Relaxed structures: AuAg4In3

In AuAg4In3, every Ag atom was replaced by Cu or Pd. Each began in the structure of AuAg4In3, and the atoms and the lattice relaxed within its symmetry.

AuPd4In3 (P-6m2), held on the lattice of AuAg4In3, relaxed in PBEsol:
{"group": "P-6m2", "cell": {"a": 3.044, "c": 19.547}, "sites": [["Au", "1f", "2/3", "1/3", 0.5], ["In", "1e", "2/3", "1/3", 0], ["In", "2g", 0, 0, 0.1687], ["Pd", "2g", 0, 0, 0.3889], ["Pd", "2h", "1/3", "2/3", 0.2782]]}
